Relaxed structures: BiGaO3

A uniaxial stress strained BiGaO3 along [001]. Positive strain is tensile. Indices refer to the conventional cell of the ordered crystal (C2/m). The atoms and the rest of the lattice relaxed, so that the only stress is the imposed one.

BiGaO3 (C2/m), relaxed in PBE+D4 (CP2K):
{"group": "C2/m", "cell": {"a": 12.115, "b": 3.23, "c": 7.118, "beta": 102.46}, "sites": [["Bi", "4i", 0.1171, 0, 0.8289], ["Ga", "4i", 0.1691, 0.5, 0.3486], ["O", "4i", 0.0131, 0.5, 0.2215], ["O", "4i", 0.1627, 0, 0.5232], ["O", "4i", 0.2089, 0, 0.1783]]}

BiGaO3 (C2/m), -0.8% uniaxial strain along [001], relaxed in PBE (VASP):
{"group": "C2/m", "cell": {"a": 12.431, "b": 3.24, "c": 7.114, "beta": 105.79}, "sites": [["Bi", "4i", 0.1175, 0, 0.8227], ["Ga", "4i", 0.168, 0.5, 0.342], ["O", "4i", 0.007, 0.5, 0.2259], ["O", "4i", 0.1656, 0, 0.52], ["O", "4i", 0.1976, 0, 0.1681]]}

BiGaO3 (C2/m), -0.8% uniaxial strain along [001], relaxed in PBE+D4 (CP2K):
{"group": "C2/m", "cell": {"a": 12.001, "b": 3.228, "c": 7.071, "beta": 100.28}, "sites": [["Bi", "4i", 0.1154, 0, 0.8338], ["Ga", "4i", 0.1696, 0.5, 0.3518], ["O", "4i", 0.0167, 0.5, 0.2205], ["O", "4i", 0.1615, 0, 0.5265], ["O", "4i", 0.2149, 0, 0.1818]]}

BiGaO3 (C2/m), +0.8% uniaxial strain along [001], relaxed in PBE (VASP):
{"group": "C2/m", "cell": {"a": 12.341, "b": 3.236, "c": 7.229, "beta": 105.7}, "sites": [["Bi", "4i", 0.1199, 0, 0.8223], ["Ga", "4i", 0.1673, 0.5, 0.3439], ["O", "4i", 0.0054, 0.5, 0.2292], ["O", "4i", 0.1651, 0, 0.5213], ["O", "4i", 0.1971, 0, 0.171]]}

BiGaO3 (C2/m), +0.8% uniaxial strain along [001], relaxed in PBE+D4 (CP2K):
{"group": "C2/m", "cell": {"a": 12.149, "b": 3.231, "c": 7.172, "beta": 103.66}, "sites": [["Bi", "4i", 0.1184, 0, 0.8271], ["Ga", "4i", 0.1687, 0.5, 0.3477], ["O", "4i", 0.0112, 0.5, 0.221], ["O", "4i", 0.1631, 0, 0.5214], ["O", "4i", 0.2059, 0, 0.1765]]}

BiGaO3 (C2/m), +1.6% uniaxial strain along [001], relaxed in PBE (VASP):
{"group": "C2/m", "cell": {"a": 12.232, "b": 3.229, "c": 7.287, "beta": 104.41}, "sites": [["Bi", "4i", 0.1214, 0, 0.8207], ["Ga", "4i", 0.1664, 0.5, 0.3467], ["O", "4i", 0.0048, 0.5, 0.237], ["O", "4i", 0.1645, 0, 0.5251], ["O", "4i", 0.1987, 0, 0.1777]]}

BiGaO3 (C2/m), +1.6% uniaxial strain along [001], relaxed in PBE+D4 (CP2K):
{"group": "C2/m", "cell": {"a": 12.156, "b": 3.232, "c": 7.224, "beta": 104.35}, "sites": [["Bi", "4i", 0.1193, 0, 0.8262], ["Ga", "4i", 0.1684, 0.5, 0.3475], ["O", "4i", 0.01, 0.5, 0.2208], ["O", "4i", 0.1632, 0, 0.5203], ["O", "4i", 0.2042, 0, 0.1757]]}

BiGaO3 (C2/m), +1.6% uniaxial strain along [001], other dimensions held, relaxed in PBE (VASP):
{"group": "C2/m", "cell": {"a": 12.407, "b": 3.238, "c": 7.286, "beta": 106.11}, "sites": [["Bi", "4i", 0.1206, 0, 0.8208], ["Ga", "4i", 0.1669, 0.5, 0.3437], ["O", "4i", 0.0042, 0.5, 0.2322], ["O", "4i", 0.1657, 0, 0.5214], ["O", "4i", 0.1951, 0, 0.1708]]}

BiGaO3 (C2/m), +1.6% uniaxial strain along [001], other dimensions held, relaxed in PBE+D4 (CP2K):
{"group": "C2/m", "cell": {"a": 12.129, "b": 3.23, "c": 7.233, "beta": 102.74}, "sites": [["Bi", "4i", 0.1189, 0, 0.826], ["Ga", "4i", 0.1682, 0.5, 0.3489], ["O", "4i", 0.0108, 0.5, 0.226], ["O", "4i", 0.1631, 0, 0.5237], ["O", "4i", 0.2064, 0, 0.1798]]}
